CaZrCo10 (P6/mmm)

This crystal was modelled from CaTiCo10 (P6/mmm; itself made from YCo5 by substitution) by replacing Ti by Zr.

Quantum ESPRESSO relaxed the cell in PBE, with GBRV 1.5 ultrasoft PBE pseudopotentials, cutoffs of 40 Ry for the orbitals and 320 Ry for the density, and Gaussian smearing of 0.1 eV. That geometry also served for r2SCAN (VASP). A copy was also relaxed with the machine-learned potential PET-OMat-S.

Computing times, on virtual CPUs of a shared server
Method | k-points | One run
PBE (Quantum ESPRESSO) | 8×8×4 | 2.7 min on 16 CPUs
r2SCAN (VASP) | 8×8×4 | not given
PET-OMat-S | n/a | under 1 s on 1 CPU
One run is the wall time to compute the 12-atom cell from scratch, at fixed geometry with those k-points, plus any analysis of its bands, orbitals and charges, which differs between methods.

The density of states is a broadened average over interpolated bands, and can be 20% or more from the value at the Fermi level itself. The spins were started parallel, and another order may lie lower.

Formation energy (eV/atom): PBE gives 0.005, PET-OMat-S gives −0.007
Spin moment per atom (μB): PBE gives 1.23, r2SCAN gives 1.32
Volume per atom (Å³): PBE gives 13.43, PET-OMat-S gives 13.39
Bulk modulus (GPa): PET-OMat-S gives 137
Density of states within 0.4 eV of E_F (states/eV per atom): PBE gives 1.35, r2SCAN gives 1.02

It has no band gap in PBE, and the states at the Fermi level are mainly Co d. Local-orbital PBEsol in the program CP2K has no result, as it didn't converge within the allowed steps.

At 0 K, PET-OMat-S finds it unstable, with imaginary vibration in a supercell of 48 atoms (down to 50i cm⁻¹).

data_CaZrCo10
_symmetry_space_group_name_H-M 'P6/mmm'
_symmetry_Int_Tables_number 191
_cell_length_a 4.84
_cell_length_b 4.84
_cell_length_c 7.943
_cell_angle_alpha 90
_cell_angle_beta 90
_cell_angle_gamma 120
loop_
_atom_site_label
_atom_site_fract_x
_atom_site_fract_y
_atom_site_fract_z
Ca1 0 0 0.5
Zr1 0 0 0
Co1 0.3333 0.6667 0
Co2 0 0.5 0.2472
Co3 0.3333 0.6667 0.5